Relaxed structures: MnFeCoNi

Hydrostatic pressure was applied to MnFeCoNi. The atoms and the lattice relaxed at each pressure.

MnFeCoNi (I-4m2), spin-polarized, relaxed in LDA (our DFT code):
{"group": "I-4m2", "cell": {"a": 3.4, "c": 6.893}, "sites": [["Co", "2c", 0, 0.5, 0.25], ["Fe", "2b", 0, 0, 0.5], ["Mn", "2a", 0, 0, 0], ["Ni", "2d", 0, 0.5, 0.75]]}

MnFeCoNi (I-4m2), at 3 GPa, spin-polarized, relaxed in PBEsol (VASP):
{"group": "I-4m2", "cell": {"a": 3.445, "c": 6.893}, "sites": [["Co", "2c", 0, 0.5, 0.25], ["Fe", "2b", 0, 0, 0.5], ["Mn", "2a", 0, 0, 0], ["Ni", "2d", 0, 0.5, 0.75]]}

MnFeCoNi (I-4m2), at 3 GPa, spin-polarized, relaxed in LDA (our DFT code):
{"group": "I-4m2", "cell": {"a": 3.385, "c": 6.88}, "sites": [["Co", "2c", 0, 0.5, 0.25], ["Fe", "2b", 0, 0, 0.5], ["Mn", "2a", 0, 0, 0], ["Ni", "2d", 0, 0.5, 0.75]]}

MnFeCoNi (I-4m2), at 6 GPa, spin-polarized, relaxed in PBEsol (VASP):
{"group": "I-4m2", "cell": {"a": 3.43, "c": 6.874}, "sites": [["Co", "2c", 0, 0.5, 0.25], ["Fe", "2b", 0, 0, 0.5], ["Mn", "2a", 0, 0, 0], ["Ni", "2d", 0, 0.5, 0.75]]}

MnFeCoNi (I-4m2), at 6 GPa, spin-polarized, relaxed in LDA (our DFT code):
{"group": "I-4m2", "cell": {"a": 3.369, "c": 6.87}, "sites": [["Co", "2c", 0, 0.5, 0.25], ["Fe", "2b", 0, 0, 0.5], ["Mn", "2a", 0, 0, 0], ["Ni", "2d", 0, 0.5, 0.75]]}

MnFeCoNi (I-4m2), at 12 GPa, spin-polarized, relaxed in PBEsol (VASP):
{"group": "I-4m2", "cell": {"a": 3.402, "c": 6.839}, "sites": [["Co", "2c", 0, 0.5, 0.25], ["Fe", "2b", 0, 0, 0.5], ["Mn", "2a", 0, 0, 0], ["Ni", "2d", 0, 0.5, 0.75]]}

MnFeCoNi (I-4m2), at 12 GPa, spin-polarized, relaxed in LDA (our DFT code) (doubtful):
{"group": "I-4m2", "cell": {"a": 3.337, "c": 6.86}, "sites": [["Co", "2c", 0, 0.5, 0.25], ["Fe", "2b", 0, 0, 0.5], ["Mn", "2a", 0, 0, 0], ["Ni", "2d", 0, 0.5, 0.75]]}
